Relaxed structures: Ga4Se3S

The amount of I in Ga4Se3S was varied, by putting it in place of one Se atom (site 1 of 3) in cells of 32 and 16 atoms. In each cell the atoms and the lattice relaxed.

Ga4Se3S (P3m1), relaxed in PBE+D3(BJ) (GPAW):
{"group": "P3m1", "cell": {"a": 3.736, "c": 15.826}, "sites": [["Ga", "1b", "1/3", "2/3", 0.1704], ["Ga", "1b", "1/3", "2/3", 0.3252], ["Ga", "1c", "2/3", "1/3", 0.6772], ["Ga", "1c", "2/3", "1/3", 0.8323], ["S", "1b", "1/3", "2/3", 0.8978], ["Se", "1b", "1/3", "2/3", 0.6012], ["Se", "1c", "2/3", "1/3", 0.0944], ["Se", "1c", "2/3", "1/3", 0.4015]]}

I substituting for Se (site 1 of 3) in Ga4Se3S (P3m1), 8.33% I, spin-polarized, relaxed in PBE+D3(BJ) (GPAW):
{"group": "P3m1", "cell": {"a": 7.534, "c": 15.904}, "sites": [["Ga", "1a", 0, 0, 0.1685], ["Ga", "1a", 0, 0, 0.3226], ["Ga", "1c", "2/3", "1/3", 0.6795], ["Ga", "1c", "2/3", "1/3", 0.8347], ["Ga", "3d", 0.1686, 0.3371, 0.8378], ["Ga", "3d", 0.1836, 0.3672, 0.6831], ["Ga", "3d", 0.5006, 0.0012, 0.1685], ["Ga", "3d", 0.5007, 0.0015, 0.3228], ["I", "1a", 0, 0, 0.594], ["S", "1a", 0, 0, 0.897], ["S", "3d", 0.5019, 0.0039, 0.9], ["Se", "1c", "2/3", "1/3", 0.0928], ["Se", "1c", "2/3", "1/3", 0.3995], ["Se", "3d", 0.1666, 0.3331, 0.094], ["Se", "3d", 0.1667, 0.3334, 0.3977], ["Se", "3d", 0.5024, 0.0049, 0.5999]]}

I substituting for Se (site 1 of 3) in Ga4Se3S (P3m1), 8.33% I, spin-polarized, relaxed in r2SCAN+D3(BJ) (GPAW) (doubtful):
{"group": "P3m1", "cell": {"a": 7.472, "c": 16.045}, "sites": [["Ga", "1a", 0, 0, 0.1701], ["Ga", "1a", 0, 0, 0.3215], ["Ga", "1c", "2/3", "1/3", 0.6796], ["Ga", "1c", "2/3", "1/3", 0.8321], ["Ga", "3d", 0, 0.5, 0.1701], ["Ga", "3d", 0.1685, 0.3369, 0.8344], ["Ga", "3d", 0.1957, 0.3914, 0.6858], ["Ga", "3d", 0.5001, 0.0002, 0.3214], ["I", "1a", 0, 0, 0.6058], ["S", "1a", 0, 0, 0.8936], ["S", "3d", 0.5011, 0.0022, 0.8965], ["Se", "1c", "2/3", "1/3", 0.0975], ["Se", "1c", "2/3", "1/3", 0.3948], ["Se", "3d", 0.1666, 0.3332, 0.0974], ["Se", "3d", 0.1668, 0.3336, 0.3944], ["Se", "3d", 0.5035, 0.0071, 0.6015]]}

I substituting for Se (site 1 of 3) in Ga4Se3S (P3m1), 16.7% I, relaxed in PBE+D3(BJ) (GPAW):
16
Lattice="3.7518 0.0165 0.0495 -1.8617 3.2245 0 0.4257 0.2458 32.056" pbc="T T T"
Se 1.742 1.285 1.404
Ga -0.151 2.341 2.585
Ga -0.186 2.321 5.034
Se 1.675 1.246 6.258
I -0.255 2.281 9.56
Ga 1.687 1.253 11.5
Ga 0.618 2.785 13.579
S 0.564 0.605 14.67
Se 2.382 1.654 17.659
Ga 0.489 2.711 18.838
Ga 0.46 2.694 21.287
Se 2.321 1.619 22.51
Se 0.377 2.646 25.648
Ga 2.239 1.572 26.863
Ga 2.204 1.551 29.317
S 0.314 2.61 30.336
